Relaxed structures from a DFT study of GaN (P63mc) with Se on 2.78% of the N sites (1.2×10²¹ cm⁻³); periodic array of neutral dopants, at the undoped r2SCAN lattice

They can include metastable forms, forms that only their symmetry keeps from distorting, and reference structures, such as a clean host or a free molecule. Many lattices were held, and may come from another functional.

A doped cell (36 Ga, 35 N and 1 Se atoms), relaxed in r2SCAN on the undoped crystal's lattice:
72
Lattice="4.7758 -8.2719 0 -4.7758 -8.2719 0 0 0 -10.3689" pbc="T T T"
Ga 0 -3.677 -10.356
Se 0 -14.705 -8.462
N -1.618 -11.917 -8.424
N 1.618 -11.916 -8.425
N -3.169 -9.23 -8.426
N 0 -9.191 -8.416
N 3.169 -9.23 -8.425
N -1.551 -6.428 -8.426
N 1.551 -6.428 -8.425
N 0 -3.676 -8.409
Ga -1.59 -10.109 -7.776
Ga 1.59 -10.109 -7.776
Ga 0 -7.355 -7.776
Ga -1.586 -4.593 -7.771
Ga 1.586 -4.593 -7.771
Ga 0 -1.845 -7.771
Ga 0 -12.554 -7.644
Ga -2.912 -7.51 -7.645
Ga 2.912 -7.51 -7.644
N 0 -12.831 -5.752
N -1.591 -10.109 -5.826
N 1.59 -10.109 -5.825
N -3.152 -7.371 -5.753
N 0 -7.355 -5.825
N 3.152 -7.371 -5.752
N -1.591 -4.595 -5.824
N 1.591 -4.595 -5.824
N 0 -1.839 -5.824
Ga 0 -14.705 -5.194
Ga -1.622 -11.932 -5.155
Ga 1.622 -11.932 -5.155
Ga -3.185 -9.224 -5.156
Ga 0 -9.191 -5.179
Ga 3.185 -9.225 -5.155
Ga -1.563 -6.417 -5.156
Ga 1.563 -6.416 -5.155
Ga 0 -3.676 -5.179
N 0 -14.706 -3.228
N -1.614 -11.937 -3.226
N 1.614 -11.937 -3.226
N -3.185 -9.215 -3.226
N 0 -9.191 -3.23
N 3.185 -9.216 -3.226
N -1.572 -6.42 -3.226
N 1.571 -6.421 -3.226
N 0 -3.676 -3.226
Ga 0 -12.827 -2.661
Ga -3.149 -7.373 -2.662
Ga 3.149 -7.373 -2.662
Ga -1.588 -10.108 -2.581
Ga 1.588 -10.108 -2.581
Ga 0 -7.358 -2.581
Ga -1.584 -4.591 -2.575
Ga 1.584 -4.591 -2.575
Ga 0 -1.847 -2.575
N 0 -12.819 -0.716
N -3.143 -7.377 -0.718
N 3.143 -7.377 -0.717
N -1.589 -10.109 -0.637
N 1.59 -10.109 -0.637
N 0 -7.356 -0.637
N -1.592 -4.595 -0.625
N 1.593 -4.596 -0.626
N 0 -1.838 -0.625
Ga 0 -14.705 -0.425
Ga -1.59 -11.945 -0.013
Ga 1.59 -11.945 -0.013
Ga -3.18 -9.191 -0.014
Ga 0 -9.191 -0.003
Ga 3.18 -9.191 -0.013
Ga -1.59 -6.437 -0.014
Ga 1.59 -6.438 -0.014
